Relaxed structures: AgAuNiSn

Hydrostatic pressure was applied to AgAuNiSn. The atoms and the lattice relaxed at each pressure.

AgAuNiSn (P3m1), unstable to distortion according to a learned potential, relaxed in AM05 (VASP):
{"group": "P3m1", "cell": {"a": 3.07, "c": 8.302}, "sites": [["Ag", "1b", "1/3", "2/3", 0.5195], ["Au", "1a", 0, 0, 0.2501], ["Ni", "1a", 0, 0, 0.7567], ["Sn", "1b", "1/3", "2/3", 0.9737]]}

AgAuNiSn (P3m1), unstable to distortion according to a learned potential, relaxed in r2SCAN-L (VASP):
{"group": "P3m1", "cell": {"a": 3.202, "c": 8.153}, "sites": [["Ag", "1b", "1/3", "2/3", 0.521], ["Au", "1a", 0, 0, 0.2492], ["Ni", "1a", 0, 0, 0.7582], ["Sn", "1b", "1/3", "2/3", 0.9715]]}

AgAuNiSn (P3m1), unstable to distortion according to a learned potential, relaxed in HSE06 (our DFT code):
{"group": "P3m1", "cell": {"a": 3.157, "c": 8.188}, "sites": [["Ag", "1b", "1/3", "2/3", 0.5205], ["Au", "1a", 0, 0, 0.2453], ["Ni", "1a", 0, 0, 0.7629], ["Sn", "1b", "1/3", "2/3", 0.9713]]}

AgAuNiSn (P3m1), unstable to distortion according to a learned potential, relaxed in HSEsol (our DFT code):
{"group": "P3m1", "cell": {"a": 3.099, "c": 8.151}, "sites": [["Ag", "1b", "1/3", "2/3", 0.5205], ["Au", "1a", 0, 0, 0.2469], ["Ni", "1a", 0, 0, 0.7613], ["Sn", "1b", "1/3", "2/3", 0.9713]]}

AgAuNiSn (P3m1), unstable to distortion according to a learned potential, relaxed in LDA (SIESTA) (doubtful: it relaxed to a cell whose proportions differ from the given one's by over 8%):
{"group": "P3m1", "cell": {"a": 3.02, "c": 8.409}, "sites": [["Ag", "1b", "1/3", "2/3", 0.5214], ["Au", "1a", 0, 0, 0.2537], ["Ni", "1a", 0, 0, 0.7535], ["Sn", "1b", "1/3", "2/3", 0.9715]]}

AgAuNiSn (P3m1), at 2.5 GPa, relaxed in r2SCAN (our DFT code):
{"group": "P3m1", "cell": {"a": 3.111, "c": 8.181}, "sites": [["Ag", "1b", "1/3", "2/3", 0.5205], ["Au", "1a", 0, 0, 0.2492], ["Ni", "1a", 0, 0, 0.7577], ["Sn", "1b", "1/3", "2/3", 0.9726]]}

AgAuNiSn (P3m1), at 2.5 GPa, relaxed in PBEsol (our DFT code):
{"group": "P3m1", "cell": {"a": 3.035, "c": 8.328}, "sites": [["Ag", "1b", "1/3", "2/3", 0.5197], ["Au", "1a", 0, 0, 0.251], ["Ni", "1a", 0, 0, 0.7557], ["Sn", "1b", "1/3", "2/3", 0.9737]]}

AgAuNiSn (P3m1), at 2.5 GPa, relaxed in AM05 (VASP):
{"group": "P3m1", "cell": {"a": 3.031, "c": 8.333}, "sites": [["Ag", "1b", "1/3", "2/3", 0.5194], ["Au", "1a", 0, 0, 0.2506], ["Ni", "1a", 0, 0, 0.756], ["Sn", "1b", "1/3", "2/3", 0.974]]}

AgAuNiSn (P3m1), at 2.5 GPa, relaxed in r2SCAN-L (VASP):
{"group": "P3m1", "cell": {"a": 3.135, "c": 8.25}, "sites": [["Ag", "1b", "1/3", "2/3", 0.5209], ["Au", "1a", 0, 0, 0.25], ["Ni", "1a", 0, 0, 0.7572], ["Sn", "1b", "1/3", "2/3", 0.9719]]}

AgAuNiSn (P3m1), at 2.5 GPa, relaxed in HSE06 (our DFT code):
{"group": "P3m1", "cell": {"a": 3.105, "c": 8.24}, "sites": [["Ag", "1b", "1/3", "2/3", 0.5204], ["Au", "1a", 0, 0, 0.2464], ["Ni", "1a", 0, 0, 0.7616], ["Sn", "1b", "1/3", "2/3", 0.9715]]}

AgAuNiSn (P3m1), at 2.5 GPa, relaxed in HSEsol (our DFT code):
{"group": "P3m1", "cell": {"a": 3.063, "c": 8.163}, "sites": [["Ag", "1b", "1/3", "2/3", 0.5205], ["Au", "1a", 0, 0, 0.2475], ["Ni", "1a", 0, 0, 0.7604], ["Sn", "1b", "1/3", "2/3", 0.9716]]}

AgAuNiSn (P3m1), at 2.5 GPa, relaxed in LDA (SIESTA):
{"group": "P3m1", "cell": {"a": 2.997, "c": 8.389}, "sites": [["Ag", "1b", "1/3", "2/3", 0.5213], ["Au", "1a", 0, 0, 0.2539], ["Ni", "1a", 0, 0, 0.7531], ["Sn", "1b", "1/3", "2/3", 0.9718]]}

AgAuNiSn (P3m1), at 5 GPa, relaxed in r2SCAN (our DFT code):
{"group": "P3m1", "cell": {"a": 3.066, "c": 8.233}, "sites": [["Ag", "1b", "1/3", "2/3", 0.5206], ["Au", "1a", 0, 0, 0.2498], ["Ni", "1a", 0, 0, 0.7568], ["Sn", "1b", "1/3", "2/3", 0.9728]]}

AgAuNiSn (P3m1), at 5 GPa, relaxed in PBEsol (our DFT code):
{"group": "P3m1", "cell": {"a": 3.007, "c": 8.325}, "sites": [["Ag", "1b", "1/3", "2/3", 0.5196], ["Au", "1a", 0, 0, 0.2512], ["Ni", "1a", 0, 0, 0.7552], ["Sn", "1b", "1/3", "2/3", 0.9739]]}

AgAuNiSn (P3m1), at 5 GPa, relaxed in AM05 (VASP):
{"group": "P3m1", "cell": {"a": 3.004, "c": 8.324}, "sites": [["Ag", "1b", "1/3", "2/3", 0.5194], ["Au", "1a", 0, 0, 0.2509], ["Ni", "1a", 0, 0, 0.7555], ["Sn", "1b", "1/3", "2/3", 0.9742]]}

AgAuNiSn (P3m1), at 5 GPa, relaxed in r2SCAN-L (VASP):
{"group": "P3m1", "cell": {"a": 3.08, "c": 8.333}, "sites": [["Ag", "1b", "1/3", "2/3", 0.5209], ["Au", "1a", 0, 0, 0.2508], ["Ni", "1a", 0, 0, 0.7562], ["Sn", "1b", "1/3", "2/3", 0.9721]]}

AgAuNiSn (P3m1), at 5 GPa, relaxed in HSE06 (our DFT code):
{"group": "P3m1", "cell": {"a": 3.074, "c": 8.229}, "sites": [["Ag", "1b", "1/3", "2/3", 0.5204], ["Au", "1a", 0, 0, 0.247], ["Ni", "1a", 0, 0, 0.7608], ["Sn", "1b", "1/3", "2/3", 0.9718]]}

AgAuNiSn (P3m1), at 5 GPa, relaxed in HSEsol (our DFT code):
{"group": "P3m1", "cell": {"a": 3.037, "c": 8.148}, "sites": [["Ag", "1b", "1/3", "2/3", 0.5205], ["Au", "1a", 0, 0, 0.2479], ["Ni", "1a", 0, 0, 0.7598], ["Sn", "1b", "1/3", "2/3", 0.9718]]}

AgAuNiSn (P3m1), at 5 GPa, relaxed in LDA (SIESTA):
{"group": "P3m1", "cell": {"a": 2.976, "c": 8.37}, "sites": [["Ag", "1b", "1/3", "2/3", 0.5212], ["Au", "1a", 0, 0, 0.2539], ["Ni", "1a", 0, 0, 0.7528], ["Sn", "1b", "1/3", "2/3", 0.972]]}

AgAuNiSn (P3m1), at 10 GPa, relaxed in r2SCAN (our DFT code):
{"group": "P3m1", "cell": {"a": 2.998, "c": 8.297}, "sites": [["Ag", "1b", "1/3", "2/3", 0.5204], ["Au", "1a", 0, 0, 0.2507], ["Ni", "1a", 0, 0, 0.7557], ["Sn", "1b", "1/3", "2/3", 0.9732]]}

AgAuNiSn (P3m1), at 10 GPa, relaxed in PBEsol (our DFT code):
{"group": "P3m1", "cell": {"a": 2.965, "c": 8.296}, "sites": [["Ag", "1b", "1/3", "2/3", 0.5196], ["Au", "1a", 0, 0, 0.2515], ["Ni", "1a", 0, 0, 0.7546], ["Sn", "1b", "1/3", "2/3", 0.9743]]}

AgAuNiSn (P3m1), at 10 GPa, relaxed in AM05 (VASP):
{"group": "P3m1", "cell": {"a": 2.963, "c": 8.286}, "sites": [["Ag", "1b", "1/3", "2/3", 0.5195], ["Au", "1a", 0, 0, 0.2513], ["Ni", "1a", 0, 0, 0.7548], ["Sn", "1b", "1/3", "2/3", 0.9744]]}

AgAuNiSn (P3m1), at 10 GPa, relaxed in r2SCAN-L (VASP):
{"group": "P3m1", "cell": {"a": 3.01, "c": 8.381}, "sites": [["Ag", "1b", "1/3", "2/3", 0.5206], ["Au", "1a", 0, 0, 0.2515], ["Ni", "1a", 0, 0, 0.755], ["Sn", "1b", "1/3", "2/3", 0.9728]]}

AgAuNiSn (P3m1), at 10 GPa, relaxed in HSE06 (our DFT code):
{"group": "P3m1", "cell": {"a": 3.026, "c": 8.188}, "sites": [["Ag", "1b", "1/3", "2/3", 0.5204], ["Au", "1a", 0, 0, 0.2479], ["Ni", "1a", 0, 0, 0.7595], ["Sn", "1b", "1/3", "2/3", 0.9723]]}

AgAuNiSn (P3m1), at 10 GPa, relaxed in HSEsol (our DFT code):
{"group": "P3m1", "cell": {"a": 2.995, "c": 8.11}, "sites": [["Ag", "1b", "1/3", "2/3", 0.5205], ["Au", "1a", 0, 0, 0.2485], ["Ni", "1a", 0, 0, 0.7587], ["Sn", "1b", "1/3", "2/3", 0.9722]]}

AgAuNiSn (P3m1), at 10 GPa, relaxed in LDA (SIESTA):
{"group": "P3m1", "cell": {"a": 2.939, "c": 8.328}, "sites": [["Ag", "1b", "1/3", "2/3", 0.5211], ["Au", "1a", 0, 0, 0.254], ["Ni", "1a", 0, 0, 0.7524], ["Sn", "1b", "1/3", "2/3", 0.9725]]}
